Relaxed structures: Si2CSn

Biaxial strain was applied to Si2CSn in the (001) plane. Positive strain is tensile. Indices refer to the conventional cell of the ordered crystal (Fmm2). The atoms and the rest of the lattice relaxed, so that the only stress is the imposed one.

Si2CSn (Fmm2), relaxed in MS1 (VASP):
{"group": "Fmm2", "cell": {"a": 3.694, "b": 8.946, "c": 9.071}, "sites": [["C", "4a", 0, 0, 0.1534], ["Si", "8c", 0, 0.1719, 0.0273], ["Sn", "4a", 0, 0, 0.7919]]}

Si2CSn (Fmm2), relaxed in optB88-vdW (SIESTA):
{"group": "Fmm2", "cell": {"a": 3.738, "b": 9.082, "c": 9.194}, "sites": [["C", "4a", 0, 0, 0.8469], ["Si", "8c", 0, 0.172, 0.9727], ["Sn", "4a", 0, 0, 0.2077]]}

Si2CSn (Fmm2), +1.2% biaxial strain in the (001) plane, relaxed in r2SCAN (VASP):
{"group": "Fmm2", "cell": {"a": 3.721, "b": 9.059, "c": 9.002}, "sites": [["C", "4a", 0, 0, 0.1533], ["Si", "8c", 0, 0.1721, 0.0277], ["Sn", "4a", 0, 0, 0.7913]]}

Si2CSn (Fmm2), +1.2% biaxial strain in the (001) plane, relaxed in PBEsol (Quantum ESPRESSO):
{"group": "Fmm2", "cell": {"a": 3.71, "b": 9.039, "c": 8.964}, "sites": [["C", "4a", 0, 0, 0.1537], ["Si", "8c", 0, 0.1719, 0.0278], ["Sn", "4a", 0, 0, 0.7907]]}

Si2CSn (Fmm2), +1.2% biaxial strain in the (001) plane, relaxed in MS1 (VASP):
{"group": "Fmm2", "cell": {"a": 3.739, "b": 9.053, "c": 9.005}, "sites": [["C", "4a", 0, 0, 0.8471], ["Si", "8c", 0, 0.1724, 0.9722], ["Sn", "4a", 0, 0, 0.2085]]}

Si2CSn (Fmm2), +1.2% biaxial strain in the (001) plane, relaxed in optB88-vdW (SIESTA):
{"group": "Fmm2", "cell": {"a": 3.783, "b": 9.19, "c": 9.131}, "sites": [["C", "4a", 0, 0, 0.1525], ["Si", "8c", 0, 0.1725, 0.0278], ["Sn", "4a", 0, 0, 0.7919]]}

Si2CSn (Fmm2), +2.4% biaxial strain in the (001) plane, relaxed in r2SCAN (VASP):
{"group": "Fmm2", "cell": {"a": 3.765, "b": 9.166, "c": 8.934}, "sites": [["C", "4a", 0, 0, 0.1527], ["Si", "8c", 0, 0.1726, 0.0282], ["Sn", "4a", 0, 0, 0.7909]]}

Si2CSn (Fmm2), +2.4% biaxial strain in the (001) plane, relaxed in PBEsol (Quantum ESPRESSO):
{"group": "Fmm2", "cell": {"a": 3.754, "b": 9.146, "c": 8.886}, "sites": [["C", "4a", 0, 0, 0.847], ["Si", "8c", 0, 0.1726, 0.9716], ["Sn", "4a", 0, 0, 0.2098]]}

Si2CSn (Fmm2), +2.4% biaxial strain in the (001) plane, relaxed in MS1 (VASP):
{"group": "Fmm2", "cell": {"a": 3.783, "b": 9.16, "c": 8.942}, "sites": [["C", "4a", 0, 0, 0.8477], ["Si", "8c", 0, 0.1729, 0.9718], ["Sn", "4a", 0, 0, 0.2088]]}

Si2CSn (Fmm2), +2.4% biaxial strain in the (001) plane, relaxed in optB88-vdW (SIESTA):
{"group": "Fmm2", "cell": {"a": 3.828, "b": 9.299, "c": 9.065}, "sites": [["C", "4a", 0, 0, 0.1519], ["Si", "8c", 0, 0.173, 0.0283], ["Sn", "4a", 0, 0, 0.7915]]}

Si2CSn (Fmm2), +3.6% biaxial strain in the (001) plane, relaxed in r2SCAN (VASP):
{"group": "Fmm2", "cell": {"a": 3.809, "b": 9.273, "c": 8.864}, "sites": [["C", "4a", 0, 0, 0.8479], ["Si", "8c", 0, 0.1731, 0.9713], ["Sn", "4a", 0, 0, 0.2095]]}

Si2CSn (Fmm2), +3.6% biaxial strain in the (001) plane, relaxed in PBEsol (Quantum ESPRESSO):
{"group": "Fmm2", "cell": {"a": 3.798, "b": 9.253, "c": 8.806}, "sites": [["C", "4a", 0, 0, 0.8477], ["Si", "8c", 0, 0.1732, 0.971], ["Sn", "4a", 0, 0, 0.2104]]}

Si2CSn (Fmm2), +3.6% biaxial strain in the (001) plane, relaxed in MS1 (VASP):
{"group": "Fmm2", "cell": {"a": 3.828, "b": 9.268, "c": 8.88}, "sites": [["C", "4a", 0, 0, 0.8482], ["Si", "8c", 0, 0.1733, 0.9713], ["Sn", "4a", 0, 0, 0.2091]]}

Si2CSn (Fmm2), +3.6% biaxial strain in the (001) plane, relaxed in optB88-vdW (SIESTA):
{"group": "Fmm2", "cell": {"a": 3.873, "b": 9.408, "c": 9.003}, "sites": [["C", "4a", 0, 0, 0.8487], ["Si", "8c", 0, 0.1734, 0.9712], ["Sn", "4a", 0, 0, 0.209]]}

Si2CSn (Fmm2), +3.6% biaxial strain in the (001) plane, other dimensions held, relaxed in r2SCAN (VASP):
{"group": "Fmm2", "cell": {"a": 3.809, "b": 9.273, "c": 9.07}, "sites": [["C", "4a", 0, 0, 0.8482], ["Si", "8c", 0, 0.1723, 0.9715], ["Sn", "4a", 0, 0, 0.2089]]}

Si2CSn (Fmm2), +3.6% biaxial strain in the (001) plane, other dimensions held, relaxed in PBEsol (Quantum ESPRESSO):
{"group": "Fmm2", "cell": {"a": 3.798, "b": 9.253, "c": 9.041}, "sites": [["C", "4a", 0, 0, 0.8479], ["Si", "8c", 0, 0.1722, 0.9712], ["Sn", "4a", 0, 0, 0.2097]]}

Si2CSn (Fmm2), +3.6% biaxial strain in the (001) plane, other dimensions held, relaxed in MS1 (VASP):
{"group": "Fmm2", "cell": {"a": 3.828, "b": 9.268, "c": 9.07}, "sites": [["C", "4a", 0, 0, 0.8485], ["Si", "8c", 0, 0.1726, 0.9714], ["Sn", "4a", 0, 0, 0.2086]]}

Si2CSn (Fmm2), +3.6% biaxial strain in the (001) plane, other dimensions held, relaxed in optB88-vdW (SIESTA):
{"group": "Fmm2", "cell": {"a": 3.873, "b": 9.408, "c": 9.193}, "sites": [["C", "4a", 0, 0, 0.849], ["Si", "8c", 0, 0.1728, 0.9713], ["Sn", "4a", 0, 0, 0.2083]]}
